Monoclinic In4PO4I from first principles

This crystal was built from Bi4AsO4I (C2/m; itself made from Bi2O2Se by substitution) by replacing As by P, then replacing Bi by In.

Structure relaxed by r2SCAN in a DFT program. Relaxed separately: PBEsol and the machine-learned potential MACE-MPA-0.

Computing times, on virtual CPUs of a shared Intel Xeon (Granite Rapids) server
Method | k-points | One run
r2SCAN | 9×9×4 | 3 min on 2 CPUs
PBEsol | 9×9×4 | 2.7 min on 1 CPU
r2SCAN+rVV10 | 9×9×4 | 4 min on 1 CPU
HSE06 | 5×5×3 | 7.1 min on 2 CPUs
MACE-MPA-0 | n/a | under 1 s on 1 CPU
One run is the wall time to compute the 10-atom cell from scratch, at fixed geometry with those k-points, plus any analysis of its bands, orbitals and charges, which differs between methods.

The cell's proportions changed by 77% as it relaxed. A machine-learned potential finds that this structure, once disturbed, distorts and gains at least 11 meV per atom. The formation energy's elemental references include the I2 molecule and orthorhombic P. The density of states is a broadened average over interpolated bands, and can be 20% or more from the value at the Fermi level itself.

The crystal is monoclinic (C2/m). Its primitive cell in extended XYZ format, in Å:
10
Lattice="0.0544 -1.8537 -6.4699 0.0544 1.8537 -6.4699 7.9041 0 -2.382" pbc="T T T"
O 1.171 0 -9.61
O 2.96 0 -4.308
O 5.053 0 -11.014
O 6.841 0 -5.711
P 3.952 0 -1.191
I 0 0 0
In 0.894 0 -4.238
In 3.513 0 -9.472
In 4.5 0 -5.85
In 7.119 0 -11.083

At 0 K, MACE-MPA-0 finds it unstable, with imaginary vibration at the zone centre (down to 98i cm⁻¹).

Method | Formation energy (eV/atom) | Volume per atom (Å³) | Bulk modulus (GPa) | Density of states at E_F (states/eV per atom)
r2SCAN | −1.130 | 18.91 | n/a | 0.26
PBEsol | −0.985 | 18.84 | n/a | 0.32
MACE-MPA-0 | −1.081 | 19.58 | 66 | n/a

It has no band gap in r2SCAN.